Relaxed structures: IrS2

The crystal structure of IrS2 was changed from Pnma to octahedral (1T), pyrite or trigonal prismatic (2H). The composition was held, and the atoms and the lattice relaxed within each structure's symmetry.

IrS2 (Pnma), relaxed in PBE+D3(BJ):
{"group": "Pnma", "cell": {"a": 19.767, "b": 3.578, "c": 5.616}, "sites": [["Ir", "4c", 0.0774, 0.25, 0.5765], ["Ir", "4c", 0.1958, 0.75, 0.0645], ["S", "4c", 0.0079, 0.75, 0.727], ["S", "4c", 0.1225, 0.25, 0.9598], ["S", "4c", 0.1409, 0.75, 0.4413], ["S", "4c", 0.2367, 0.75, 0.6834]]}

IrS2 (Pa-3), relaxed in PBE+D3(BJ):
{"group": "Pa-3", "cell": {"a": 5.688}, "sites": [["Ir", "4a", 0, 0, 0], ["S", "8c", 0.1322, 0.6322, 0.8678]]}

IrS2 (P63/mmc), unstable to distortion according to a learned potential, relaxed in PBE+D3(BJ):
{"group": "P6_3/mmc", "cell": {"a": 3.352, "c": 10.773}, "sites": [["Ir", "2c", "1/3", "2/3", 0.25], ["S", "4f", "1/3", "2/3", 0.6188]]}
